Crystal record: Ag2HgSiOTe2Se (Cm)

Ag2HgSiOTe2Se was modelled from Cu2HgSiSTe3 (Cm) by replacing Cu by Ag, then replacing S by O, then replacing 33.3% of the Te by Se in an ordered pattern.

Method
HSE06: hybrid DFT (VASP), gave the structure
r2SCAN: meta-GGA DFT (VASP), relaxed for itself
SevenNet-0: machine-learned potential, relaxed for itself

Computing times, on virtual CPUs of a shared Intel Xeon server
Method | k-points | One run
HSE06 (VASP) | 3×3×3 | 7.2 min on 8 CPUs
r2SCAN (VASP) | 5×5×5 | 4.7 min on 2 CPUs
r2SCAN+rVV10 (VASP) | 5×5×5 | 5.9 min on 2 CPUs
M06-SX (VASP) | 3×3×3 | 6.7 min on 6 CPUs
SevenNet-0 | n/a | under 1 s on 1 CPU
One run is the wall time to compute the 8-atom cell from scratch, at fixed geometry with those k-points, plus any analysis of its bands, orbitals and charges, which differs between methods. Semilocal runs correct the energies, forces and stresses of HSE06 (VASP) for a coarse k-mesh, and a single run's time leaves them out.

Spin-orbit coupling is left out of the properties listed below, though the crystal holds Hg and Te. The HSE06 k-mesh is coarse, which can put its gap about 0.05 eV off.

Structure
{"space_group": "Cm (No. 8)", "abc_angstrom": [9.289, 8.499, 7.048], "angles": [90, 127.93, 90], "sites": [["Si", "2a", 0.9803, 0, 0.4124], ["O", "2a", 0.0245, 0, 0.229], ["Ag", "4b", 0.4869, 0.2745, 0.0027], ["Se", "2a", 0.6678, 0, 0.2132], ["Te", "4b", 0.1107, 0.2187, 0.725], ["Hg", "2a", 0.6072, 0, 0.532]]}

Stability
At 0 K, SevenNet-0 finds no imaginary vibration in a supercell of 64 atoms.

Properties
Property | Method and value
Band gap (eV) | HSE06 gives 1.17, r2SCAN gives 0.60
Formation energy (eV/atom) | HSE06 gives −0.483, r2SCAN gives −0.442, SevenNet-0 gives −0.428
Volume per atom (Å³) | HSE06 gives 27.43, r2SCAN gives 26.95, SevenNet-0 gives 26.80
Bulk modulus (GPa) | SevenNet-0 gives 26
Harmonic-mean electron mass (m_e) | r2SCAN gives 0.151

In HSE06 the gap is indirect. PBEsol in the program VASP disagrees on the band gap, giving 0.28 eV.